Relaxed structures: Hf4Co

In Hf4Co, every Co atom was replaced by Mn, Ni or Ir. Each began in the structure of Hf4Co, and the atoms and the lattice relaxed within its symmetry.

Hf4Co (Ibam), relaxed in PBEsol (GPAW):
{"group": "Ibam", "cell": {"a": 5.823, "b": 12.854, "c": 5.17}, "sites": [["Co", "4a", 0, 0, 0.25], ["Hf", "8j", 0.149, 0.1817, 0.5], ["Hf", "8j", 0.1677, 0.4201, 0.5]]}

Hf4Ir (Ibam), held on the lattice of Hf4Co, relaxed in PBEsol (GPAW):
{"group": "Ibam", "cell": {"a": 5.823, "b": 12.854, "c": 5.172}, "sites": [["Hf", "8j", 0.147, 0.1846, 0.5], ["Hf", "8j", 0.1486, 0.4145, 0.5], ["Ir", "4a", 0, 0, 0.25]]}
